Relaxed structures: Zn2SeTe

The amount of As in Zn2SeTe was varied, by putting it in place of one Te atom (site 2 of 2) in cells of 48 and 24 atoms. In each cell the atoms and the lattice relaxed.

Zn2SeTe (Pmm2), relaxed in r2SCAN (our DFT code):
{"group": "Pmm2", "cell": {"a": 4.171, "b": 12.536, "c": 5.863}, "sites": [["Se", "1c", 0.5, 0, 0.7524], ["Se", "2g", 0, 0.1549, 0.2511], ["Te", "1b", 0, 0.5, 0.2499], ["Te", "2h", 0.5, 0.3223, 0.7497], ["Zn", "1a", 0, 0, 0.5151], ["Zn", "1d", 0.5, 0.5, 0.984], ["Zn", "2g", 0, 0.3191, 0.4823], ["Zn", "2h", 0.5, 0.1535, 0.0162]]}

Zn2SeTe (Pmm2), relaxed in PBEsol (our DFT code):
{"group": "Pmm2", "cell": {"a": 4.142, "b": 12.452, "c": 5.822}, "sites": [["Se", "1c", 0.5, 0, 0.7522], ["Se", "2g", 0, 0.1549, 0.2509], ["Te", "1b", 0, 0.5, 0.2502], ["Te", "2h", 0.5, 0.3224, 0.7498], ["Zn", "1a", 0, 0, 0.5155], ["Zn", "1d", 0.5, 0.5, 0.9838], ["Zn", "2g", 0, 0.3192, 0.482], ["Zn", "2h", 0.5, 0.1535, 0.0164]]}

Zn2SeTe (Pmm2), relaxed in LDA (GPAW):
{"group": "Pmm2", "cell": {"a": 4.085, "b": 12.278, "c": 5.742}, "sites": [["Se", "1c", 0.5, 0, 0.7523], ["Se", "2g", 0, 0.1551, 0.251], ["Te", "1b", 0, 0.5, 0.2498], ["Te", "2h", 0.5, 0.3225, 0.7497], ["Zn", "1a", 0, 0, 0.5156], ["Zn", "1d", 0.5, 0.5, 0.9836], ["Zn", "2g", 0, 0.3196, 0.4823], ["Zn", "2h", 0.5, 0.1538, 0.0163]]}

As substituting for Te (site 2 of 2) in Zn2SeTe (Pmm2), 8.33% As, relaxed in r2SCAN (our DFT code):
{"group": "Amm2", "cell": {"a": 12.498, "b": 16.516, "c": 11.737}, "sites": [["As", "2b", 0.5, 0, 0.8741], ["Se", "4c", 0.155, 0, 0.3741], ["Se", "4c", 0.1578, 0, 0.8723], ["Se", "4d", 0, 0.125, 0.1226], ["Se", "4d", 0, 0.1252, 0.6239], ["Se", "8f", 0.1558, 0.2497, 0.374], ["Te", "2b", 0.5, 0, 0.3746], ["Te", "4e", 0.5, 0.2476, 0.8757], ["Te", "8f", 0.3231, 0.1232, 0.6266], ["Te", "8f", 0.3245, 0.1248, 0.1227], ["Zn", "2a", 0, 0, 0.2417], ["Zn", "2a", 0, 0, 0.7436], ["Zn", "4c", 0.3187, 0, 0.2585], ["Zn", "4c", 0.3343, 0, 0.7709], ["Zn", "4d", 0, 0.2495, 0.2428], ["Zn", "4e", 0.5, 0.1142, 0.0001], ["Zn", "4e", 0.5, 0.1261, 0.51], ["Zn", "8f", 0.1541, 0.1248, 0.4929], ["Zn", "8f", 0.1541, 0.1241, 0.9914], ["Zn", "8f", 0.3203, 0.2499, 0.7585]]}

As substituting for Te (site 2 of 2) in Zn2SeTe (Pmm2), 8.33% As, relaxed in PBEsol (our DFT code):
{"group": "Amm2", "cell": {"a": 12.418, "b": 16.403, "c": 11.655}, "sites": [["As", "2b", 0.5, 0, 0.8739], ["Se", "4c", 0.155, 0, 0.3741], ["Se", "4c", 0.1578, 0, 0.8722], ["Se", "4d", 0, 0.125, 0.1227], ["Se", "4d", 0, 0.1251, 0.624], ["Se", "8f", 0.1559, 0.2497, 0.3741], ["Te", "2b", 0.5, 0, 0.3742], ["Te", "4e", 0.5, 0.2476, 0.8758], ["Te", "8f", 0.3231, 0.123, 0.6266], ["Te", "8f", 0.3247, 0.1249, 0.1226], ["Zn", "2a", 0, 0, 0.2416], ["Zn", "2a", 0, 0, 0.7433], ["Zn", "4c", 0.3188, 0, 0.2585], ["Zn", "4c", 0.3336, 0, 0.771], ["Zn", "4d", 0, 0.2496, 0.2427], ["Zn", "4e", 0.5, 0.1145, 0.0003], ["Zn", "4e", 0.5, 0.126, 0.51], ["Zn", "8f", 0.1542, 0.1249, 0.4928], ["Zn", "8f", 0.1543, 0.1241, 0.9915], ["Zn", "8f", 0.3204, 0.2499, 0.7587]]}

As substituting for Te (site 2 of 2) in Zn2SeTe (Pmm2), 16.7% As, relaxed in r2SCAN (our DFT code):
{"group": "Amm2", "cell": {"a": 12.454, "b": 8.163, "c": 11.783}, "sites": [["As", "2b", 0.5, 0, 0.8731], ["Se", "4c", 0.1554, 0, 0.3739], ["Se", "4c", 0.1584, 0, 0.872], ["Se", "4d", 0, 0.2499, 0.1228], ["Te", "2b", 0.5, 0, 0.3765], ["Te", "8f", 0.3247, 0.2475, 0.6244], ["Zn", "2a", 0, 0, 0.2427], ["Zn", "2a", 0, 0, 0.7436], ["Zn", "4c", 0.3199, 0, 0.2587], ["Zn", "4c", 0.3342, 0, 0.7685], ["Zn", "4e", 0.5, 0.2291, 0.0027], ["Zn", "8f", 0.1547, 0.2485, 0.9923]]}

As substituting for Te (site 2 of 2) in Zn2SeTe (Pmm2), 16.7% As, relaxed in PBEsol (our DFT code):
{"group": "Amm2", "cell": {"a": 12.376, "b": 8.099, "c": 11.709}, "sites": [["As", "2b", 0.5, 0, 0.8727], ["Se", "4c", 0.1555, 0, 0.3739], ["Se", "4c", 0.1583, 0, 0.8718], ["Se", "4d", 0, 0.2499, 0.1228], ["Te", "2b", 0.5, 0, 0.3768], ["Te", "8f", 0.3246, 0.2472, 0.6243], ["Zn", "2a", 0, 0, 0.2427], ["Zn", "2a", 0, 0, 0.7434], ["Zn", "4c", 0.3201, 0, 0.2589], ["Zn", "4c", 0.3336, 0, 0.7686], ["Zn", "4e", 0.5, 0.2292, 0.003], ["Zn", "8f", 0.1547, 0.2485, 0.9923]]}

As substituting for Te (site 2 of 2) in Zn2SeTe (Pmm2), 16.7% As, relaxed in LDA (GPAW):
{"group": "Amm2", "cell": {"a": 12.208, "b": 7.991, "c": 11.546}, "sites": [["As", "2b", 0.5, 0, 0.8728], ["Se", "4c", 0.1556, 0, 0.3739], ["Se", "4c", 0.1584, 0, 0.8718], ["Se", "4d", 0, 0.2499, 0.1227], ["Te", "2b", 0.5, 0, 0.3769], ["Te", "8f", 0.3247, 0.2472, 0.6244], ["Zn", "2a", 0, 0, 0.2426], ["Zn", "2a", 0, 0, 0.7434], ["Zn", "4c", 0.3205, 0, 0.2589], ["Zn", "4c", 0.3333, 0, 0.7681], ["Zn", "4e", 0.5, 0.2299, 0.0032], ["Zn", "8f", 0.155, 0.2486, 0.9924]]}
